Relaxed structures: TaMoN2

In TaMoN2, every Ta atom was replaced by Ti, V, Nb or Ru. Each began in the structure of TaMoN2, and the atoms and the lattice relaxed within its symmetry.

VMoN2 (R-3m), held on the lattice of TaMoN2, spin-polarized, relaxed in PBE:
{"group": "R-3m", "cell": {"a": 3.148, "c": 14.715}, "sites": [["Mo", "3a", 0, 0, 0], ["N", "6c", 0, 0, 0.2453], ["V", "3b", 0, 0, 0.5]]}
